Relaxed structures: LiN3

In LiN3, every N atom was replaced by P or As. Each began in the structure of LiN3, and the atoms and the lattice relaxed within its symmetry.

LiN3 (C2/m), relaxed in LDA (GPAW):
{"group": "C2/m", "cell": {"a": 5.478, "b": 3.129, "c": 5.239, "beta": 118.48}, "sites": [["Li", "2a", 0, 0, 0], ["N", "2d", 0, 0.5, 0.5], ["N", "4i", 0.0347, 0.5, 0.7383]]}

LiN3 (C2/m), relaxed in rSCAN (VASP):
{"group": "C2/m", "cell": {"a": 5.628, "b": 3.201, "c": 5.272, "beta": 117.57}, "sites": [["Li", "2d", 0, 0.5, 0.5], ["N", "2a", 0, 0, 0], ["N", "4i", 0.042, 0, 0.24]]}

LiAs3 (C2/m), unstable to distortion according to a learned potential, relaxed in r2SCAN (our DFT code):
{"group": "C2/m", "cell": {"a": 6.097, "b": 4.979, "c": 5.865, "beta": 116.59}, "sites": [["As", "2c", 0, 0, 0.5], ["As", "4i", 0.0016, 0.5, 0.7063], ["Li", "2a", 0, 0, 0]]}

LiAs3 (C2/m), unstable to distortion according to a learned potential, relaxed in PBEsol (our DFT code):
{"group": "C2/m", "cell": {"a": 5.975, "b": 4.93, "c": 5.652, "beta": 115.12}, "sites": [["As", "2c", 0, 0, 0.5], ["As", "4i", 0.0007, 0.5, 0.2828], ["Li", "2a", 0, 0, 0]]}

LiAs3 (C2/m), unstable to distortion according to a learned potential, relaxed in LDA (GPAW):
{"group": "C2/m", "cell": {"a": 5.936, "b": 4.897, "c": 5.586, "beta": 115.3}, "sites": [["As", "2c", 0, 0, 0.5], ["As", "4i", 0.0002, 0.5, 0.7201], ["Li", "2a", 0, 0, 0]]}

LiAs3 (C2/m), unstable to distortion according to a learned potential, relaxed in rSCAN (VASP):
{"group": "C2/m", "cell": {"a": 6.1, "b": 4.982, "c": 5.866, "beta": 116.55}, "sites": [["As", "2c", 0, 0, 0.5], ["As", "4i", 0.0014, 0.5, 0.7065], ["Li", "2a", 0, 0, 0]]}
